Relaxed structures: Hf2S3Te

One point defect at a time was put into a sheet of Hf2S3Te: S vacancy (site 1 of 3); Te-on-S antisite (site 3 of 3); Hf vacancy (4-fold site). The perfect cell has 36 atoms. Its lattice was held, and the atoms relaxed.

A neutral S vacancy (site 1 of 3) in a sheet of Hf2S3Te, 36-atom cell, relaxed in r2SCAN:
35
Lattice="0 -12.899 0 11.2009 6.4495 0 0 0 16.3413" pbc="T T F"
S 5.534 -5.428 6.491
S 9.253 -5.353 6.518
S 3.736 -2.156 6.479
S 0 -2.1 6.529
S 5.667 1.021 6.491
S 1.948 1.096 6.518
S 7.465 4.294 6.479
S 3.697 -8.643 6.609
S 1.779 -5.408 6.585
S 7.504 -2.194 6.609
S 9.422 1.042 6.585
Hf 0 -12.8 7.818
Hf 7.38 -6.485 7.867
Hf 3.697 -6.425 7.916
Hf 5.509 -3.292 7.898
Hf 1.891 -3.16 7.896
Hf 3.821 -0.035 7.867
Hf 7.504 0.025 7.916
Hf 5.692 3.157 7.898
Hf 9.309 3.29 7.896
Hf 2.18 -9.894 8.126
Hf 9.021 -3.444 8.126
Hf 0 -6.074 8.18
S 0 -10.616 9.144
S 3.703 -4.285 9.314
S 7.498 2.164 9.314
S 7.299 -4.388 9.436
S 3.902 2.061 9.436
S 0 -4.097 9.454
Te 1.838 -7.57 9.794
Te 5.593 -7.55 9.808
Te 9.346 -7.473 9.774
Te 5.607 -1.1 9.808
Te 9.363 -1.12 9.794
Te 1.855 -1.024 9.774

A neutral S vacancy (site 1 of 3) in a sheet of Hf2S3Te, 36-atom cell, relaxed in PBEsol:
35
Lattice="0 -12.6864 0 10.9565 6.3432 0 0 0 16.3413" pbc="T T F"
S 7.303 -8.457 6.443
S 3.654 -2.114 6.443
S 5.407 -5.341 6.466
S 9.054 -5.251 6.507
S 0 -2.056 6.505
S 5.55 1.003 6.466
S 1.902 1.092 6.507
S 3.604 -8.499 6.588
S 1.736 -5.315 6.564
S 7.353 -2.156 6.588
S 9.22 1.028 6.564
Hf 0 -12.585 7.825
Hf 7.217 -6.378 7.856
Hf 3.606 -6.321 7.917
Hf 5.389 -3.243 7.88
Hf 1.849 -3.111 7.889
Hf 3.74 -0.034 7.856
Hf 7.35 0.023 7.917
Hf 5.568 3.1 7.88
Hf 9.108 3.232 7.889
Hf 2.12 -9.725 8.134
Hf 8.836 -3.382 8.134
Hf 0 -5.985 8.179
S 0 -10.457 9.217
S 3.627 -4.212 9.337
S 7.329 2.132 9.337
S 7.133 -4.321 9.454
S 0 -4.021 9.469
S 3.824 2.022 9.454
Te 1.803 -7.443 9.834
Te 5.476 -7.431 9.818
Te 9.14 -7.36 9.79
Te 5.48 -1.088 9.818
Te 9.153 -1.1 9.834
Te 1.816 -1.017 9.79

A neutral Te-on-S antisite (site 3 of 3) in a sheet of Hf2S3Te, 36-atom cell, relaxed in r2SCAN:
36
Lattice="0 -12.899 0 11.2009 6.4495 0 0 0 16.3413" pbc="T T F"
Te 1.867 1.055 6.014
S 7.47 -8.577 6.609
S 3.769 -8.537 6.586
S 1.867 -5.405 6.574
S 5.599 -5.399 6.579
S 9.281 -5.395 6.554
S 3.756 -2.173 6.582
S 7.464 -2.127 6.609
S 11.166 -2.088 6.586
S 5.653 1.054 6.554
S 9.335 1.05 6.579
S 11.179 4.277 6.582
Hf 1.867 -9.656 7.9
Hf 11.15 -6.438 7.887
Hf 1.867 -3.258 7.94
Hf 9.33 -3.26 7.942
Hf 3.785 0.011 7.887
Hf 5.604 3.189 7.942
Hf 0 -6.4 7.955
Hf 3.734 -6.4 7.955
Hf 7.452 -6.414 7.957
Hf 5.606 -3.27 7.969
Hf 7.482 0.036 7.957
Hf 9.328 3.18 7.969
S 0.037 -10.759 9.27
S 3.697 -10.759 9.27
S 0.006 -4.28 9.358
S 3.728 -4.28 9.358
S 7.476 -4.293 9.361
S 7.458 2.157 9.361
Te 1.867 -7.533 9.847
Te 5.596 -1.08 9.847
Te 1.867 -1.043 9.783
Te 9.339 5.369 9.847
Te 5.592 -7.547 9.865
Te 9.342 -1.097 9.865

A neutral Te-on-S antisite (site 3 of 3) in a sheet of Hf2S3Te, 36-atom cell, relaxed in PBEsol:
36
Lattice="0 -12.6864 0 10.9565 6.3432 0 0 0 16.3413" pbc="T T F"
Te 1.826 1.041 6.01
S 1.826 -5.309 6.545
S 5.477 -5.304 6.546
S 9.085 -5.3 6.529
S 5.524 1.043 6.529
S 9.132 1.039 6.546
S 3.684 -8.401 6.567
S 7.309 -8.432 6.587
S 3.671 -2.129 6.564
S 7.299 -2.089 6.587
S 10.924 -2.057 6.567
S 10.938 4.214 6.564
Hf 1.826 -9.509 7.906
Hf 0.002 -6.295 7.944
Hf 3.65 -6.295 7.944
Hf 7.29 -6.306 7.947
Hf 10.907 -6.33 7.893
Hf 1.826 -3.206 7.938
Hf 9.126 -3.211 7.938
Hf 3.701 0.014 7.893
Hf 7.319 0.037 7.947
Hf 5.483 3.132 7.938
Hf 5.483 -3.221 7.966
Hf 9.126 3.122 7.966
S 0.031 -10.58 9.307
S 3.621 -10.58 9.307
S 0.007 -4.212 9.382
S 3.645 -4.212 9.382
S 7.313 -4.223 9.385
S 7.295 2.121 9.385
Te 1.826 -1.036 9.817
Te 1.826 -7.411 9.869
Te 5.47 -7.424 9.882
Te 5.475 -1.066 9.871
Te 9.139 -1.081 9.882
Te 9.134 5.277 9.871

A neutral Hf vacancy (4-fold site) in a sheet of Hf2S3Te, 36-atom cell, relaxed in r2SCAN:
35
Lattice="0 -12.899 0 11.2009 6.4495 0 0 0 16.3413" pbc="T T F"
S 0 -2.399 6.307
S 9.217 -5.331 6.442
S 1.984 1.118 6.442
S 0 -8.625 6.526
S 1.964 -5.496 6.47
S 9.237 0.953 6.47
S 5.634 -5.335 6.619
S 5.567 1.115 6.619
S 7.414 -8.551 6.655
S 3.787 -2.102 6.655
S 3.731 -8.523 6.765
S 7.47 -2.074 6.765
Hf 0 -6.387 7.668
Hf 1.764 -3.262 7.72
Hf 9.437 3.188 7.72
Hf 1.76 -9.862 7.927
Hf 3.861 -6.304 7.947
Hf 7.653 -6.343 7.874
Hf 9.441 -3.412 7.927
Hf 3.548 0.106 7.874
Hf 7.34 0.146 7.947
Hf 5.564 -9.642 8.092
Hf 5.637 -3.193 8.092
S 0 -4.357 9.167
S 0 -10.748 9.31
S 3.645 -4.263 9.34
S 7.556 2.187 9.34
S 3.657 -10.766 9.397
S 7.544 -4.317 9.397
Te 1.452 -1.144 9.753
Te 9.748 5.305 9.753
Te 5.608 -7.465 9.941
Te 5.593 -1.015 9.941
Te 1.447 -7.564 9.963
Te 9.754 -1.115 9.963

A neutral Hf vacancy (4-fold site) in a sheet of Hf2S3Te, 36-atom cell, relaxed in PBEsol:
35
Lattice="0 -12.6864 0 10.9565 6.3432 0 0 0 16.3413" pbc="T T F"
S 0 -2.323 6.372
S 1.811 -11.599 6.519
S 0 -8.445 6.534
S 1.876 -5.406 6.494
S 9.146 -5.256 6.519
S 9.081 0.937 6.494
S 7.285 -8.426 6.587
S 5.49 -5.291 6.582
S 3.671 -2.083 6.587
S 5.467 1.052 6.582
S 3.693 -8.419 6.651
S 7.264 -2.075 6.651
Hf 0 -6.313 7.826
Hf 7.455 -6.243 7.839
Hf 1.742 -3.22 7.77
Hf 3.501 0.1 7.839
Hf 9.215 3.123 7.77
Hf 1.778 -9.629 7.916
Hf 9.178 -3.286 7.916
Hf 3.692 -6.297 7.969
Hf 5.46 -3.207 8.01
Hf 7.264 0.046 7.969
Hf 5.497 3.136 8.01
S 0 -4.273 9.296
S 3.623 -10.579 9.39
S 3.567 -4.201 9.365
S 7.333 -4.236 9.39
S 7.389 2.142 9.365
S 0 -10.34 9.459
Te 1.472 -1.054 9.756
Te 9.484 5.289 9.756
Te 1.772 -7.397 9.894
Te 5.585 -7.379 9.91
Te 9.184 -1.054 9.894
Te 5.371 -1.036 9.91
